Relaxed structures: Ti3Nb2N5

In Ti3Nb2N5 at 3 GPa, every Ti atom was replaced by Cr, Zr or Hf. Each began in the structure of Ti3Nb2N5, and the atoms and the lattice relaxed at 3 GPa within its symmetry.

Ti3Nb2N5 (R-3m), at 3 GPa, relaxed in r2SCAN (VASP):
{"group": "R-3m", "cell": {"a": 3.018, "c": 37.696}, "sites": [["N", "3a", 0, 0, 0], ["N", "6c", 0, 0, 0.198], ["N", "6c", 0, 0, 0.397], ["Nb", "6c", 0, 0, 0.0995], ["Ti", "3b", 0, 0, 0.5], ["Ti", "6c", 0, 0, 0.3011]]}

Cr3Nb2N5 (R-3m), at 3 GPa, spin-polarized, relaxed in LDA (VASP):
{"group": "R-3m", "cell": {"a": 3.004, "c": 34.286}, "sites": [["Cr", "3b", 0, 0, 0.5], ["Cr", "6c", 0, 0, 0.2992], ["N", "3a", 0, 0, 0], ["N", "6c", 0, 0, 0.1977], ["N", "6c", 0, 0, 0.3946], ["Nb", "6c", 0, 0, 0.098]]}

Zr3Nb2N5 (R-3m), at 3 GPa, relaxed in LDA (VASP):
{"group": "R-3m", "cell": {"a": 3.143, "c": 38.459}, "sites": [["N", "3a", 0, 0, 0], ["N", "6c", 0, 0, 0.2006], ["N", "6c", 0, 0, 0.4018], ["Nb", "6c", 0, 0, 0.1004], ["Zr", "3b", 0, 0, 0.5], ["Zr", "6c", 0, 0, 0.2989]]}

Hf3Nb2N5 (R-3m), at 3 GPa, relaxed in LDA (VASP):
{"group": "R-3m", "cell": {"a": 3.117, "c": 38.195}, "sites": [["Hf", "3b", 0, 0, 0.5], ["Hf", "6c", 0, 0, 0.299], ["N", "3a", 0, 0, 0], ["N", "6c", 0, 0, 0.1993], ["N", "6c", 0, 0, 0.4001], ["Nb", "6c", 0, 0, 0.1002]]}

Hf3Nb2N5 (R-3m), at 3 GPa, relaxed in r2SCAN (VASP):
{"group": "R-3m", "cell": {"a": 3.156, "c": 38.614}, "sites": [["Hf", "3b", 0, 0, 0.5], ["Hf", "6c", 0, 0, 0.2987], ["N", "3a", 0, 0, 0], ["N", "6c", 0, 0, 0.1986], ["N", "6c", 0, 0, 0.3991], ["Nb", "6c", 0, 0, 0.0999]]}
